Relaxed structures: SnSiO4

The amount of N in SnSiO4 was varied, by putting it in place of one O atom (site 3 of 4) in cells of 24 and 12 atoms. In each cell the atoms and the lattice relaxed.

N substituting for O (site 3 of 4) in SnSiO4 (Pc), 6.25% N, spin-polarized, relaxed in r2SCAN (VASP):
24
Lattice="-5.2558 -5.3607 0.0214 5.2747 -5.3789 -0.0221 -5.2961 0.0093 7.3534" pbc="T T T"
O -3.412 -4.185 0.472
N 2.029 -4.181 0.564
Sn -0.023 -9.707 0.895
Sn 0.044 -4.341 0.929
O -0.461 -6.146 1.445
O -0.448 -0.789 1.407
O -0.386 -8.581 2.429
O -0.435 -3.199 2.434
Si -0.031 -7.028 2.741
Si -5.305 -7.013 2.75
O -3.707 -6.836 3.014
O 1.561 -6.817 3.003
O -0.803 -6.571 4.097
O -6.065 -6.5 4.092
Sn -2.67 -6.437 4.595
Sn -2.671 -0.978 4.584
O -3.101 -9.923 5.139
O -3.11 -4.638 5.177
O -2.982 -2.158 6.1
O -3.003 -7.521 6.166
Si -2.58 -3.697 6.386
Si -7.926 -3.702 6.487
O -0.973 -3.898 6.565
O -6.338 -3.937 6.719

N substituting for O (site 3 of 4) in SnSiO4 (Pc), 6.25% N, spin-polarized, relaxed in PBEsol (VASP):
24
Lattice="-5.2386 -5.389 0.021 5.2538 -5.4037 -0.0173 -5.2732 0.0046 7.383" pbc="T T T"
O -3.398 -4.209 0.493
N 2.046 -4.212 0.577
Sn -0.04 -9.736 0.907
Sn 0.057 -4.346 0.935
O -0.459 -0.77 1.416
O -0.471 -6.15 1.457
O -0.412 -8.601 2.438
O -0.443 -3.196 2.435
Si -5.284 -7.033 2.758
Si -0.031 -7.043 2.751
O -3.673 -6.86 3.012
O 1.575 -6.846 3.002
O -0.782 -6.596 4.136
O -6.026 -6.536 4.127
Sn -2.66 -6.496 4.622
Sn -2.66 -1.001 4.605
O -3.103 -9.999 5.168
O -3.116 -4.697 5.214
O -2.999 -2.195 6.111
O -3.009 -7.584 6.19
Si -2.57 -3.735 6.413
Si -7.897 -3.747 6.515
O -0.949 -3.913 6.579
O -6.298 -3.973 6.738

N substituting for O (site 3 of 4) in SnSiO4 (Pc), 12.5% N, spin-polarized, relaxed in r2SCAN (VASP):
12
Lattice="-5.3384 0.016 0.0425 -0.0168 5.4668 0.0038 0.0596 -0.0028 -7.1914" pbc="T T T"
N -3.24 1.215 -6.533
Sn -5.241 1.106 -6.262
O -0.437 4.747 -5.809
O -0.439 2.287 -4.865
Si -0.044 3.822 -4.532
O -3.783 3.988 -4.218
O -0.821 4.291 -3.18
Sn -2.688 4.39 -2.681
O -3.152 0.686 -2.043
O -3.014 3.192 -1.187
Si -2.591 1.662 -0.87
O -0.986 1.479 -0.733

N substituting for O (site 3 of 4) in SnSiO4 (Pc), 12.5% N, spin-polarized, relaxed in PBEsol (VASP):
12
Lattice="-5.3221 0.0169 0.0416 -0.0176 5.499 0.0008 0.0579 0.0012 -7.2267" pbc="T T T"
N -3.218 1.221 -6.557
Sn -5.221 1.139 -6.293
O -0.454 4.815 -5.828
O -0.456 2.332 -4.905
Si -0.042 3.871 -4.561
O -3.751 4.03 -4.261
O -0.8 4.318 -3.178
Sn -2.677 4.393 -2.693
O -3.161 0.651 -2.035
O -3.035 3.178 -1.215
Si -2.586 1.65 -0.874
O -0.969 1.487 -0.748
